Relaxed structures: SiC

A uniaxial stress strained SiC along [1-100]. Positive strain is tensile. The atoms and the rest of the lattice relaxed, so that the only stress is the imposed one.

SiC (R3m), -1.5% uniaxial strain along [1-100], relaxed in PBE (VASP):
{"group": "Cm", "cell": {"a": 5.279, "b": 3.105, "c": 22.879, "beta": 94.45}, "sites": [["C", "2a", 0.0277, 0.5, 0.5835], ["C", "2a", 0.0792, 0, 0.2498], ["C", "2a", 0.1026, 0.5, 0.8057], ["C", "2a", 0.1772, 0.5, 0.028], ["C", "2a", 0.2286, 0, 0.6943], ["C", "2a", 0.3267, 0.5, 0.4721], ["C", "2a", 0.3782, 0, 0.1389], ["C", "2a", 0.4531, 0, 0.3612], ["C", "2a", 0.4762, 0.5, 0.9166], ["Si", "2a", 0.0029, 0, 0], ["Si", "2a", 0.0544, 0.5, 0.6666], ["Si", "2a", 0.1086, 0, 0.3333], ["Si", "2a", 0.1318, 0.5, 0.8889], ["Si", "2a", 0.2039, 0.5, 0.1112], ["Si", "2a", 0.2581, 0, 0.7778], ["Si", "2a", 0.3534, 0.5, 0.5555], ["Si", "2a", 0.405, 0, 0.2221], ["Si", "2a", 0.4823, 0, 0.4444]]}

SiC (R3m), -0.75% uniaxial strain along [1-100], relaxed in PBE (VASP):
{"group": "Cm", "cell": {"a": 5.319, "b": 3.099, "c": 22.867, "beta": 94.47}, "sites": [["C", "2a", 0.0278, 0.5, 0.5835], ["C", "2a", 0.0813, 0, 0.2498], ["C", "2a", 0.1022, 0.5, 0.8057], ["C", "2a", 0.1766, 0.5, 0.0279], ["C", "2a", 0.2301, 0, 0.6943], ["C", "2a", 0.3253, 0.5, 0.472], ["C", "2a", 0.379, 0, 0.1389], ["C", "2a", 0.4534, 0, 0.3612], ["C", "2a", 0.4741, 0.5, 0.9166], ["Si", "2a", 0.0014, 0, 0.0001], ["Si", "2a", 0.055, 0.5, 0.6667], ["Si", "2a", 0.1099, 0, 0.3333], ["Si", "2a", 0.1307, 0.5, 0.8889], ["Si", "2a", 0.2038, 0.5, 0.1112], ["Si", "2a", 0.2587, 0, 0.7778], ["Si", "2a", 0.3526, 0.5, 0.5555], ["Si", "2a", 0.4062, 0, 0.2222], ["Si", "2a", 0.4819, 0, 0.4444]]}

SiC (R3m), +0.75% uniaxial strain along [1-100], relaxed in PBE (VASP):
{"group": "Cm", "cell": {"a": 5.4, "b": 3.09, "c": 22.842, "beta": 94.5}, "sites": [["C", "2a", 0.0296, 0, 0.0835], ["C", "2a", 0.046, 0.5, 0.6389], ["C", "2a", 0.1198, 0.5, 0.8612], ["C", "2a", 0.1772, 0, 0.528], ["C", "2a", 0.2673, 0.5, 0.3058], ["C", "2a", 0.3246, 0, 0.9721], ["C", "2a", 0.3984, 0, 0.1944], ["C", "2a", 0.4149, 0.5, 0.7503], ["C", "2a", 0.4722, 0, 0.4166], ["Si", "2a", 0.0012, 0, 0.9999], ["Si", "2a", 0.0189, 0.5, 0.5555], ["Si", "2a", 0.0915, 0.5, 0.7778], ["Si", "2a", 0.1488, 0, 0.4444], ["Si", "2a", 0.2402, 0.5, 0.2221], ["Si", "2a", 0.2963, 0, 0.8887], ["Si", "2a", 0.3713, 0, 0.111], ["Si", "2a", 0.3878, 0.5, 0.6666], ["Si", "2a", 0.4439, 0, 0.3332]]}

SiC (R3m), +1.5% uniaxial strain along [1-100], relaxed in PBE (VASP):
{"group": "Cm", "cell": {"a": 5.44, "b": 3.085, "c": 22.83, "beta": 94.52}, "sites": [["C", "2a", 0.0278, 0.5, 0.5834], ["C", "2a", 0.0868, 0, 0.2497], ["C", "2a", 0.1013, 0.5, 0.8056], ["C", "2a", 0.1749, 0.5, 0.0278], ["C", "2a", 0.2338, 0, 0.6942], ["C", "2a", 0.3216, 0.5, 0.4719], ["C", "2a", 0.3808, 0, 0.1388], ["C", "2a", 0.4543, 0, 0.3611], ["C", "2a", 0.4687, 0.5, 0.9164], ["Si", "2a", 0.0566, 0.5, 0.6668], ["Si", "2a", 0.1132, 0, 0.3334], ["Si", "2a", 0.1278, 0.5, 0.8891], ["Si", "2a", 0.2037, 0.5, 0.1113], ["Si", "2a", 0.2602, 0, 0.7779], ["Si", "2a", 0.3506, 0.5, 0.5556], ["Si", "2a", 0.4096, 0, 0.2223], ["Si", "2a", 0.4807, 0, 0.4445], ["Si", "2a", 0.4977, 0.5, 0.0002]]}

SiC (R3m), +1.5% uniaxial strain along [1-100], other dimensions held, relaxed in PBE (VASP):
{"group": "Cm", "cell": {"a": 5.44, "b": 3.094, "c": 22.857, "beta": 94.55}, "sites": [["C", "2a", 0.0307, 0, 0.0836], ["C", "2a", 0.0458, 0.5, 0.6389], ["C", "2a", 0.1194, 0.5, 0.8612], ["C", "2a", 0.178, 0, 0.5281], ["C", "2a", 0.2666, 0.5, 0.3058], ["C", "2a", 0.3249, 0, 0.9722], ["C", "2a", 0.3986, 0, 0.1944], ["C", "2a", 0.4138, 0.5, 0.7503], ["C", "2a", 0.4722, 0, 0.4167], ["Si", "2a", 0.0019, 0, 0.9998], ["Si", "2a", 0.0192, 0.5, 0.5555], ["Si", "2a", 0.0908, 0.5, 0.7777], ["Si", "2a", 0.1492, 0, 0.4443], ["Si", "2a", 0.2399, 0.5, 0.2221], ["Si", "2a", 0.2963, 0, 0.8887], ["Si", "2a", 0.3719, 0, 0.1109], ["Si", "2a", 0.3872, 0.5, 0.6666], ["Si", "2a", 0.4435, 0, 0.3332]]}
